Crystal record: Pt12Si3Ge (Cm)

Pt12Si3Ge was derived from Pt3Si (C2/m) by replacing 25% of the Si by Ge in an ordered pattern.

The geometry is from r2SCAN (VASP, 500 eV cutoff) under symmetry constraints. Values from PBEsol (VASP) and the machine-learned potential PET-OMat-S follow a separate relaxation.

Computing times, on virtual CPUs of a shared Intel Xeon server
Method | k-points | One run
r2SCAN (VASP) | 6×6×4 | 2.8 min on 8 CPUs
PBEsol (VASP) | 6×6×4 | 3.2 min on 4 CPUs
MS-PBEl (VASP) | 6×6×4 | 4.2 min on 4 CPUs
PET-OMat-S | n/a | under 1 s on 1 CPU
One run is the wall time to compute the 16-atom cell from scratch, at fixed geometry with those k-points, plus any analysis of its bands, orbitals and charges, which differs between methods.

The density of states is a broadened average over interpolated bands, and can be 20% or more from the value at the Fermi level itself. The k-mesh alone can make changes of about 3% in the density of states, so its trend here is hardly resolved.

The crystal is monoclinic (Cm). Its primitive cell in POSCAR format:
Pt12Si3Ge
1.0
-0.1701 -3.9325 -3.9495
-0.1701 3.9325 -3.9495
7.7518 0 -0.0085
Ge Si Pt
1 3 12
Direct
0.9671 0.9671 0.2485
0.4611 0.4611 0.7487
0.5394 0.5394 0.2518
0.0374 0.0374 0.7517
0.3161 0.6829 0.5004
0.8127 0.1856 0.9939
0.6829 0.3161 0.5004
0.1856 0.8127 0.9939
0.9749 0.5155 0.2498
0.4766 0.0243 0.7497
0.5155 0.9749 0.2498
0.0243 0.4766 0.7497
0.6806 0.6806 0.9634
0.1859 0.1859 0.4745
0.8188 0.8188 0.5379
0.3211 0.3211 0.0361

Formation energy (eV/atom): r2SCAN gives −0.475, PBEsol gives −0.496, PET-OMat-S gives −0.456
Volume per atom (Å³): r2SCAN gives 15.05, PBEsol gives 14.72, PET-OMat-S gives 15.32
Bulk modulus (GPa): PET-OMat-S gives 197
Density of states within 0.4 eV of E_F (states/eV per atom): r2SCAN gives 0.31, PBEsol gives 0.34

It has no band gap in r2SCAN, and the states at the Fermi level are mainly Pt d.

At 0 K, PET-OMat-S finds no imaginary vibration in a supercell of 64 atoms.